Trigonal Sc3InBN5 from first principles

Sc3InBN5 was derived from Sc3InAlN5 (R3m; itself made from ScN by substitution) by replacing Al by B.

How was it computed?
The geometry is from PBE (VASP, 520 eV cutoff) under symmetry constraints. Values from the machine-learned potential SevenNet-0 follow a separate relaxation.

Computing times, on virtual CPUs of a shared server
Method | k-points | One run
PBE (VASP) | 9×9×9 | 5 min on 1 CPU
revTPSS (VASP) | 9×9×9 | 11 min on 2 CPUs
SevenNet-0 | n/a | under 1 s on 1 CPU
One run is the wall time to compute the 10-atom cell from scratch, at fixed geometry with those k-points, plus any analysis of its bands, orbitals and charges, which differs between methods.

A machine-learned potential finds that this structure, once disturbed, distorts and gains at least 450 meV per atom. In PBE, the valence edge lies off the points of symmetry and was only roughly located, which at times puts the hole mass 10% or more off.

Where are the atoms?
The crystal is trigonal (R3m). Its primitive cell in JSON:
{"lattice_angstrom": [[2.7216, 0.0, 1.5713], [0.0, 0.0, 3.1427], [-0.9072, -12.4321, -1.5713]], "species": ["N", "N", "N", "N", "N", "B", "Sc", "Sc", "Sc", "In"], "fractional": [[0.6917, 0.6917, 0.075], [0.0932, 0.0932, 0.2796], [0.5023, 0.5023, 0.507], [0.9051, 0.9051, 0.7153], [0.3077, 0.3077, 0.923], [0.9996, 0.9996, 0.9989], [0.3922, 0.3922, 0.1766], [0.2031, 0.2031, 0.6094], [0.6072, 0.6072, 0.8217], [0.7978, 0.7978, 0.3935]]}

What does the calculation predict?
Band gap (eV): PBE gives 0.78
Formation energy (eV/atom): PBE gives −0.692, SevenNet-0 gives −0.768
Volume per atom (Å³): PBE gives 10.63, SevenNet-0 gives 10.33
Harmonic-mean electron mass (m_e): PBE gives 0.501
Harmonic-mean hole mass (m_e): PBE gives 0.65

In PBE the gap is indirect; the valence edge is mainly N p; the conduction edge is mainly Sc d.

What is known of its stability?
At 0 K, SevenNet-0 finds it unstable, with imaginary vibration at the zone centre (down to 783i cm⁻¹).